Relaxed structures: AgIn2

Films of AgIn2 with (101) faces were cut to different thicknesses. Each has the bulk's composition, and bare surfaces. The in-plane lattice was held at the bulk's, and all atoms relaxed.

The (101) surface of AgIn2 (I4/mcm), 4.3 Å film, relaxed in PBEsol (Quantum ESPRESSO):
6
Lattice="5.5751 -0.0014 0 -1.4041 5.3954 0 0 0 15.988" pbc="T T F"
In 0.213 2.327 6.454
Ag -0.698 4.981 6.902
In 3.529 0.199 7.385
In 3.448 3.025 8.603
Ag 0.696 3.64 9.086
In 1.189 0.898 9.534

The (101) surface of AgIn2 (I4/mcm), 6.5 Å film, relaxed in PBEsol (Quantum ESPRESSO):
9
Lattice="5.5751 -0.0014 0 -1.4041 5.3954 0 0 0 18.1534" pbc="T T F"
In 0.505 2.34 6.559
Ag -0.692 5.001 6.98
In 3.491 0.288 7.328
In 3.457 3.029 8.503
Ag 0.717 3.789 9.077
In 0.696 0.854 9.65
In 3.609 0.196 10.826
Ag 2.244 2.731 11.173
In -0.632 3.22 11.594

The (101) surface of AgIn2 (I4/mcm), 8.7 Å film, relaxed in PBEsol (Quantum ESPRESSO):
12
Lattice="5.5751 -0.0014 0 -1.4041 5.3954 0 0 0 20.3188" pbc="T T F"
In 0.273 2.288 6.482
Ag -0.755 4.94 6.982
In 3.433 0.215 7.336
In 3.42 2.952 8.599
Ag 0.636 3.737 9.11
In 0.623 0.878 9.543
In 3.585 0.178 10.775
Ag 2.168 2.714 11.208
In -0.617 3.499 11.72
In 0.775 0.84 12.983
Ag 3.559 1.511 13.337
In 2.53 4.163 13.837

The (101) surface of AgIn2 (I4/mcm), 10.8 Å film, relaxed in PBEsol (Quantum ESPRESSO):
15
Lattice="5.5751 -0.0014 0 -1.4041 5.3954 0 0 0 22.4841" pbc="T T F"
In 0.158 2.4 6.466
Ag -0.79 5.041 6.973
In 3.371 0.288 7.28
In 3.376 3.043 8.57
Ag 0.641 3.846 9.14
In 0.666 0.993 9.523
In 3.648 0.258 10.784
Ag 2.195 2.801 11.242
In -0.632 3.567 11.701
In 0.829 0.866 12.961
Ag 3.597 1.56 13.344
In 2.131 4.005 13.914
In -0.534 3.307 15.204
Ag 5.113 0.476 15.511
In 2.319 0.729 16.018
